Computed properties of HfWCrC3 (P3m1)

HfWCrC3 was derived from HfWVC3 (P3m1; itself made from TiWTaC3 by substitution) by replacing V by Cr.

The geometry is from PBE (VASP, 520 eV cutoff) under symmetry constraints. Values from the machine-learned potential PET-OMat-S follow a separate relaxation.

Computing times, on virtual CPUs of a shared server
Method | k-points | One run
PBE (VASP) | 14×14×5 | 4.2 min on 2 CPUs
PET-OMat-S | n/a | under 1 s on 1 CPU
One run is the wall time to compute the 6-atom cell from scratch, at fixed geometry with those k-points, plus any analysis of its bands, orbitals and charges, which differs between methods.

The formation energy's elemental references include diamond-cubic C. The plasma energy is the unscreened one, from the bands' slopes on the Fermi surface, which was sampled on a fine grid of its own, and not on the k-mesh. It is not the plasmon's energy, which is shifted by transitions between bands. Among metals that have been measured, Drude fits to optical data mostly come within 10% of such values for simple and noble metals. They are up to about 40% lower for transition metals and their compounds, and lower still for strongly correlated ones. The mean over directions is a root mean square. Spin-orbit coupling can matter with Hf and W: in tests on metals with 5d elements, it lowered the plasma energy by 5% typically and 17% at most. Bulk HfWCrC3 was computed with parallel spins. At its relaxed geometry under PBE, the lower of two antiparallel starts ends within 15 meV per magnetic atom, so the true order is left open.

{"space_group": "P3m1 (No. 156)", "abc_angstrom": [3.145, 3.145, 7.405], "angles": [90, 90, 120], "sites": [["C", "1b", 0.3333, 0.6667, 0.6802], ["C", "1a", 0, 0, 0.0122], ["C", "1c", 0.6667, 0.3333, 0.3116], ["Cr", "1b", 0.3333, 0.6667, 0.1564], ["Hf", "1a", 0, 0, 0.4881], ["W", "1c", 0.6667, 0.3333, 0.8515]]}

Property | Method and value
Formation energy (eV/atom) | PBE gives −0.246, PET-OMat-S gives −0.216
Spin moment per atom (μB) | PBE gives 0.32
Volume per atom (Å³) | PBE gives 10.57, PET-OMat-S gives 10.51
Drude plasma energy (mean over directions), in eV | PBE gives 2.99

It has no band gap in PBE, and the states at the Fermi level are mainly Cr d and W d.

At 0 K, PET-OMat-S finds no imaginary vibration in a supercell of 24 atoms.